Relaxed structures: ZrN

In ZrN, a fraction x of the Zr atoms was replaced by In. Every composition used one cell of 6 atoms with 3 of these sites, and the atoms and the lattice relaxed.

InN (Fm-3m), relaxed in PBE (VASP):
{"group": "Fm-3m", "cell": {"a": 4.708}, "sites": [["In", "4b", 0, 0, 0.5], ["N", "4a", 0, 0, 0]]}
